Relaxed structures: MoPb2

Films of MoPb2 with (0001) faces were cut to different thicknesses. Each has the bulk's composition, and bare surfaces. The in-plane lattice was held at the bulk's, and all atoms relaxed.

The (0001) surface of MoPb2 (P6422), 5.0 Å film, relaxed in PBEsol (VASP):
6
Lattice="5.4372 0 0 -2.7186 4.7087 0 0 0 15.5213" pbc="T T F"
Pb 4.422 0.206 6.293
Pb -1.03 3.336 6.293
Mo 1.76 1.661 6.853
Mo 2.318 0.694 8.669
Pb -0.344 2.149 9.228
Pb 2.389 3.727 9.228

The (0001) surface of MoPb2 (P6422), 7.6 Å film, relaxed in PBEsol (VASP):
9
Lattice="5.4372 0 0 -2.7186 4.7087 0 0 0 18.0425" pbc="T T F"
Pb 4.555 0.592 6.201
Pb -0.883 3.701 6.151
Mo 1.956 1.804 7.047
Mo 2.719 0.633 9.021
Pb 0 2.202 9.021
Pb 2.719 3.807 9.021
Mo 3.482 1.804 10.996
Pb 0.882 0.592 11.841
Pb 0.883 3.701 11.891

The (0001) surface of MoPb2 (P6422), 10.1 Å film, relaxed in PBEsol (VASP):
12
Lattice="5.4372 0 0 -2.7186 4.7087 0 0 0 20.5638" pbc="T T F"
Pb 3.904 1.302 6.098
Pb -1.556 4.442 6.088
Mo 0.964 3.151 6.937
Mo 0.366 4.289 8.794
Pb 3.152 2.749 8.895
Pb 0.325 1.168 8.977
Pb 1.87 3.843 11.586
Pb 1.914 0.604 11.669
Mo -0.813 2.247 11.77
Mo 0.472 2.298 13.627
Pb 3.543 0.676 14.466
Pb -1.907 3.835 14.476

The (0001) surface of MoPb2 (P6422), 12.6 Å film, relaxed in PBEsol (VASP) (doubtful: the cell's symmetry or starting geometry may have kept it from a lower structure):
15
Lattice="5.4372 0 0 -2.7186 4.7087 0 0 0 23.0851" pbc="T T F"
Pb 3.994 0.744 6.294
Pb -1.271 3.958 6.294
Mo 1.362 2.349 6.869
Pb -0.093 1.553 9.014
Pb 2.812 3.157 9.014
Mo 2.718 0 9.096
Pb 1.417 0.818 11.543
Mo -1.359 2.354 11.543
Pb 1.302 3.891 11.543
Mo 1.359 2.354 13.989
Pb 4.14 0.856 14.071
Pb -1.42 3.851 14.071
Mo 2.715 0.005 16.216
Pb 0.073 1.629 16.792
Pb 2.641 3.087 16.791
